Crystal record: GaAlBiAs (I212121)

This crystal was built from GaAlSb2 (P-4m2; itself made from AlSb by substitution) by replacing Sb by Bi, then replacing 50% of the Bi by As in an ordered pattern.

GPAW relaxed the cell in PBEsol, with GPAW's PBE PAW data sets, plane waves to 500 eV, Gaussian smearing of 0.1 eV. That geometry also served for r2SCAN (VASP). A copy was also relaxed with the machine-learned potential PET-OMat-S.

Computing times, on virtual CPUs of a shared server
Method | k-points | One run
PBEsol (GPAW) | 6×6×6 | 3.3 min on 2 CPUs
r2SCAN (VASP) | 6×6×6 | not given
r2SCAN0 (VASP) | 3×3×3 | not given
PET-OMat-S | n/a | under 1 s on 1 CPU
One run is the wall time to compute the 8-atom cell from scratch, at fixed geometry with those k-points, plus any analysis of its bands, orbitals and charges, which differs between methods.

Spin-orbit coupling is left out of the properties listed below, though the crystal holds Bi.

Orthorhombic, I212121 (No. 24), with a = 6.014 Å, b = 6.023 Å, c = 11.928 Å
Al 4b (1/4, 0.962, 0)
Ga 4a (0.781, 0, 1/4)
As 4c (0, 1/4, 0.3745)
Bi 4c (0, 1/4, 0.8763)

Property | PBEsol | PET-OMat-S | r2SCAN
Band gap (eV) | 0.00 | n/a | 0.28
Formation energy (eV/atom) | −0.127 | −0.137 | n/a
Volume per atom (Å³) | 27.00 | 28.19 | n/a
Bulk modulus (GPa) | n/a | 46 | n/a

It has no band gap in PBEsol.

At 0 K, PET-OMat-S finds no imaginary vibration in a supercell of 64 atoms. Its PBEsol energy of mixing from GaAlBi2 and GaAlAs2 in the P-4m2 structure is +26 meV/atom.